Computed properties of SrMgPtGa2 (Imm2)

The starting structure is a calculated one from the Alexandria database (agm005003152).

Structure relaxed by r2SCAN in our DFT code. Relaxed separately: PBEsol (our DFT code) and the machine-learned potential MACE-MPA-0.

Computing times, on virtual CPUs of a shared AMD EPYC server
Method | k-points | One run
r2SCAN (our DFT code) | 9×9×9 | 84 s on 1 CPU
r2SCAN (VASP) | 9×9×9 | not given
PBEsol (our DFT code) | 9×9×9 | 55 s on 1 CPU
TM (VASP) | 9×9×9 | not given
r2SCAN+SOC (our DFT code) | 9×9×9 | 1.9 min on 2 CPUs
HSE06 (our DFT code) | 9×9×9 | 73 s on 8 CPUs
HSE03 (our DFT code) | 9×9×9 | 71 s on 8 CPUs
MACE-MPA-0 | n/a | under 1 s on 1 CPU
One run is the wall time to compute the 5-atom cell from scratch, at fixed geometry with those k-points, plus any analysis of its bands, orbitals and charges, which differs between methods.

The density of states is a broadened average over interpolated bands, and can be 20% or more from the value at the Fermi level itself.

The crystal is orthorhombic, Imm2 (No. 44), with a = 4.372 Å, b = 4.400 Å, c = 11.104 Å. Its sites are Mg 2b (0, 1/2, 0.2454); Ga 2a (0, 0, 0.3923), 2b (1/2, 0, 0.2435); Sr 2a (0, 0, 0.9991); Pt 2a (0, 0, 0.6163).

At 0 K, PBEsol finds no imaginary vibration at the zone centre.

Formation energy (eV/atom): r2SCAN gives −0.692, PBEsol gives −0.622, MACE-MPA-0 gives −0.646
Volume per atom (Å³): r2SCAN gives 21.36, PBEsol gives 21.01, MACE-MPA-0 gives 21.96
Bulk modulus (GPa): PBEsol gives 65, MACE-MPA-0 gives 51
Density of states at E_F (states/eV per atom): r2SCAN gives 0.51, PBEsol gives 0.55
Shear modulus (GPa): PBEsol gives 25, MACE-MPA-0 gives 23
Debye temperature from elasticity (K): PBEsol gives 226, MACE-MPA-0 gives 221
Highest phonon at Γ (cm⁻¹): PBEsol gives 272, MACE-MPA-0 gives 226

It has no band gap in r2SCAN. It has none in HSE06 or HSE03 either.